Relaxed structures: ScB2

In ScB2, one B atom in 16 was replaced by F, Cl or Se. All runs used one cell of 24 atoms, in which the atoms and the lattice relaxed.

ScB2 (P6/mmm), relaxed in r2SCAN+SOC:
{"group": "P6/mmm", "cell": {"a": 3.142, "c": 3.527}, "sites": [["B", "2d", "1/3", "2/3", 0.5], ["Sc", "1a", 0, 0, 0]]}

ScB2 (P6/mmm), relaxed in HSE12s:
{"group": "P6/mmm", "cell": {"a": 3.135, "c": 3.51}, "sites": [["B", "2d", "1/3", "2/3", 0.5], ["Sc", "1a", 0, 0, 0]]}

F substituting for B in ScB2 (P6/mmm), 1 in 16, relaxed in r2SCAN:
{"group": "P3m1", "cell": {"a": 6.334, "c": 7.214}, "sites": [["B", "1a", 0, 0, 0.762], ["B", "1c", "2/3", "1/3", 0.2494], ["B", "1c", "2/3", "1/3", 0.7522], ["B", "3d", 0.1635, 0.327, 0.7423], ["B", "3d", 0.2105, 0.4211, 0.2357], ["B", "3d", 0.5024, 0.0048, 0.7435], ["B", "3d", 0.5041, 0.0083, 0.2479], ["F", "1a", 0, 0, 0.3577], ["Sc", "1b", "1/3", "2/3", 0.5134], ["Sc", "1b", "1/3", "2/3", 0.9626], ["Sc", "3d", 0.3323, 0.1661, 0.5017], ["Sc", "3d", 0.3369, 0.1684, 0.9931]]}

F substituting for B in ScB2 (P6/mmm), 1 in 16, relaxed in PBEsol:
{"group": "P3m1", "cell": {"a": 6.299, "c": 7.108}, "sites": [["B", "1a", 0, 0, 0.7595], ["B", "1c", "2/3", "1/3", 0.2489], ["B", "1c", "2/3", "1/3", 0.7509], ["B", "3d", 0.1638, 0.3276, 0.7433], ["B", "3d", 0.208, 0.416, 0.2381], ["B", "3d", 0.5021, 0.0043, 0.7442], ["B", "3d", 0.5045, 0.0091, 0.2479], ["F", "1a", 0, 0, 0.3475], ["Sc", "1b", "1/3", "2/3", 0.5135], ["Sc", "1b", "1/3", "2/3", 0.966], ["Sc", "3d", 0.3318, 0.1659, 0.5005], ["Sc", "3d", 0.3367, 0.1684, 0.9939]]}

F substituting for B in ScB2 (P6/mmm), 1 in 16, relaxed in r2SCAN+SOC:
{"group": "P3m1", "cell": {"a": 6.333, "c": 7.215}, "sites": [["B", "1a", 0, 0, 0.762], ["B", "1c", "2/3", "1/3", 0.2492], ["B", "1c", "2/3", "1/3", 0.7521], ["B", "3d", 0.1635, 0.327, 0.7423], ["B", "3d", 0.2105, 0.421, 0.2357], ["B", "3d", 0.5024, 0.0047, 0.7434], ["B", "3d", 0.5042, 0.0083, 0.2479], ["F", "1a", 0, 0, 0.3581], ["Sc", "1b", "1/3", "2/3", 0.5134], ["Sc", "1b", "1/3", "2/3", 0.9625], ["Sc", "3d", 0.3323, 0.1661, 0.5017], ["Sc", "3d", 0.3369, 0.1684, 0.9931]]}

F substituting for B in ScB2 (P6/mmm), 1 in 16, relaxed in HSE06:
{"group": "P3m1", "cell": {"a": 6.321, "c": 7.184}, "sites": [["B", "1a", 0, 0, 0.7626], ["B", "1c", "2/3", "1/3", 0.2492], ["B", "1c", "2/3", "1/3", 0.7531], ["B", "3d", 0.1635, 0.3271, 0.7419], ["B", "3d", 0.211, 0.4221, 0.2357], ["B", "3d", 0.5023, 0.0047, 0.7433], ["B", "3d", 0.5045, 0.0089, 0.2484], ["F", "1a", 0, 0, 0.3572], ["Sc", "1b", "1/3", "2/3", 0.513], ["Sc", "1b", "1/3", "2/3", 0.9625], ["Sc", "3d", 0.332, 0.166, 0.502], ["Sc", "3d", 0.3371, 0.1685, 0.9928]]}

F substituting for B in ScB2 (P6/mmm), 1 in 16, relaxed in HSE12s:
{"group": "P3m1", "cell": {"a": 6.316, "c": 7.189}, "sites": [["B", "1a", 0, 0, 0.7628], ["B", "1c", "2/3", "1/3", 0.2489], ["B", "1c", "2/3", "1/3", 0.7527], ["B", "3d", 0.1636, 0.3272, 0.7417], ["B", "3d", 0.2106, 0.4213, 0.2353], ["B", "3d", 0.5023, 0.0045, 0.7432], ["B", "3d", 0.5044, 0.0087, 0.2484], ["F", "1a", 0, 0, 0.3611], ["Sc", "1b", "1/3", "2/3", 0.5126], ["Sc", "1b", "1/3", "2/3", 0.9621], ["Sc", "3d", 0.3321, 0.166, 0.502], ["Sc", "3d", 0.337, 0.1685, 0.9925]]}

Cl substituting for B in ScB2 (P6/mmm), 1 in 16, relaxed in r2SCAN:
{"group": "P-6m2", "cell": {"a": 6.368, "c": 7.149}, "sites": [["B", "1b", 0, 0, 0.5], ["B", "1e", "2/3", "1/3", 0], ["B", "1f", "2/3", "1/3", 0.5], ["B", "3j", 0.2043, 0.4086, 0], ["B", "3j", 0.5022, 0.0043, 0], ["B", "3k", 0.1639, 0.3279, 0.5], ["B", "3k", 0.5021, 0.0042, 0.5], ["Cl", "1a", 0, 0, 0], ["Sc", "2h", "1/3", "2/3", 0.2685], ["Sc", "6n", 0.3378, 0.1689, 0.2546]]}

Cl substituting for B in ScB2 (P6/mmm), 1 in 16, relaxed in PBEsol:
{"group": "P-6m2", "cell": {"a": 6.319, "c": 7.048}, "sites": [["B", "1b", 0, 0, 0.5], ["B", "1e", "2/3", "1/3", 0], ["B", "1f", "2/3", "1/3", 0.5], ["B", "3j", 0.1991, 0.3981, 0], ["B", "3j", 0.5027, 0.0053, 0], ["B", "3k", 0.1645, 0.3291, 0.5], ["B", "3k", 0.5017, 0.0033, 0.5], ["Cl", "1a", 0, 0, 0], ["Sc", "2h", "1/3", "2/3", 0.2655], ["Sc", "6n", 0.3374, 0.1687, 0.2541]]}

Cl substituting for B in ScB2 (P6/mmm), 1 in 16, relaxed in r2SCAN+SOC:
{"group": "P-6m2", "cell": {"a": 6.368, "c": 7.149}, "sites": [["B", "1b", 0, 0, 0.5], ["B", "1e", "2/3", "1/3", 0], ["B", "1f", "2/3", "1/3", 0.5], ["B", "3j", 0.2044, 0.4088, 0], ["B", "3j", 0.5022, 0.0044, 0], ["B", "3k", 0.1639, 0.3279, 0.5], ["B", "3k", 0.5021, 0.0042, 0.5], ["Cl", "1a", 0, 0, 0], ["Sc", "2h", "1/3", "2/3", 0.2686], ["Sc", "6n", 0.3378, 0.1689, 0.2546]]}

Cl substituting for B in ScB2 (P6/mmm), 1 in 16, relaxed in HSE06:
{"group": "P-6m2", "cell": {"a": 6.353, "c": 7.115}, "sites": [["B", "1b", 0, 0, 0.5], ["B", "1e", "2/3", "1/3", 0], ["B", "1f", "2/3", "1/3", 0.5], ["B", "3j", 0.2043, 0.4086, 0], ["B", "3j", 0.5025, 0.005, 0], ["B", "3k", 0.1639, 0.3278, 0.5], ["B", "3k", 0.5022, 0.0044, 0.5], ["Cl", "1a", 0, 0, 0], ["Sc", "2h", "1/3", "2/3", 0.2682], ["Sc", "6n", 0.3376, 0.1688, 0.2544]]}

Cl substituting for B in ScB2 (P6/mmm), 1 in 16, relaxed in HSE12s:
{"group": "P-6m2", "cell": {"a": 6.351, "c": 7.116}, "sites": [["B", "1b", 0, 0, 0.5], ["B", "1e", "2/3", "1/3", 0], ["B", "1f", "2/3", "1/3", 0.5], ["B", "3j", 0.2051, 0.4101, 0], ["B", "3j", 0.5024, 0.0049, 0], ["B", "3k", 0.1639, 0.3278, 0.5], ["B", "3k", 0.5022, 0.0043, 0.5], ["Cl", "1a", 0, 0, 0], ["Sc", "2h", "1/3", "2/3", 0.2686], ["Sc", "6n", 0.3376, 0.1688, 0.2544]]}

Se substituting for B in ScB2 (P6/mmm), 1 in 16, relaxed in r2SCAN:
{"group": "P-6m2", "cell": {"a": 6.36, "c": 7.182}, "sites": [["B", "1b", 0, 0, 0.5], ["B", "1e", "2/3", "1/3", 0], ["B", "1f", "2/3", "1/3", 0.5], ["B", "3j", 0.1878, 0.3755, 0], ["B", "3j", 0.5008, 0.0016, 0], ["B", "3k", 0, 0.5, 0.5], ["B", "3k", 0.1657, 0.3314, 0.5], ["Sc", "2h", "1/3", "2/3", 0.2602], ["Sc", "6n", 0.342, 0.171, 0.2594], ["Se", "1a", 0, 0, 0]]}

Se substituting for B in ScB2 (P6/mmm), 1 in 16, relaxed in PBEsol:
{"group": "P-6m2", "cell": {"a": 6.327, "c": 7.083}, "sites": [["B", "1b", 0, 0, 0.5], ["B", "1e", "2/3", "1/3", 0], ["B", "1f", "2/3", "1/3", 0.5], ["B", "3j", 0.1873, 0.3745, 0], ["B", "3j", 0.5012, 0.0025, 0], ["B", "3k", 0.0002, 0.5001, 0.5], ["B", "3k", 0.1659, 0.3318, 0.5], ["Sc", "2h", "1/3", "2/3", 0.2593], ["Sc", "6n", 0.3418, 0.1709, 0.2587], ["Se", "1a", 0, 0, 0]]}

Se substituting for B in ScB2 (P6/mmm), 1 in 16, relaxed in r2SCAN+SOC:
{"group": "P-6m2", "cell": {"a": 6.36, "c": 7.183}, "sites": [["B", "1b", 0, 0, 0.5], ["B", "1e", "2/3", "1/3", 0], ["B", "1f", "2/3", "1/3", 0.5], ["B", "3j", 0.1878, 0.3756, 0], ["B", "3j", 0.5008, 0.0016, 0], ["B", "3k", 0, 0.5, 0.5], ["B", "3k", 0.1657, 0.3313, 0.5], ["Sc", "2h", "1/3", "2/3", 0.2602], ["Sc", "6n", 0.342, 0.171, 0.2594], ["Se", "1a", 0, 0, 0]]}

Se substituting for B in ScB2 (P6/mmm), 1 in 16, relaxed in HSE06:
{"group": "P-6m2", "cell": {"a": 6.346, "c": 7.141}, "sites": [["B", "1b", 0, 0, 0.5], ["B", "1e", "2/3", "1/3", 0], ["B", "1f", "2/3", "1/3", 0.5], ["B", "3j", 0.1872, 0.3744, 0], ["B", "3j", 0.501, 0.002, 0], ["B", "3k", 0.1657, 0.3314, 0.5], ["B", "3k", 0.5001, 0.0001, 0.5], ["Sc", "2h", "1/3", "2/3", 0.2598], ["Sc", "6n", 0.3419, 0.171, 0.2592], ["Se", "1a", 0, 0, 0]]}

Se substituting for B in ScB2 (P6/mmm), 1 in 16, relaxed in HSE12s:
{"group": "P-6m2", "cell": {"a": 6.341, "c": 7.142}, "sites": [["B", "1b", 0, 0, 0.5], ["B", "1e", "2/3", "1/3", 0], ["B", "1f", "2/3", "1/3", 0.5], ["B", "3j", 0.1871, 0.3743, 0], ["B", "3j", 0.501, 0.002, 0], ["B", "3k", 0.1657, 0.3314, 0.5], ["B", "3k", 0.5001, 0.0001, 0.5], ["Sc", "2h", "1/3", "2/3", 0.2597], ["Sc", "6n", 0.3419, 0.1709, 0.2593], ["Se", "1a", 0, 0, 0]]}
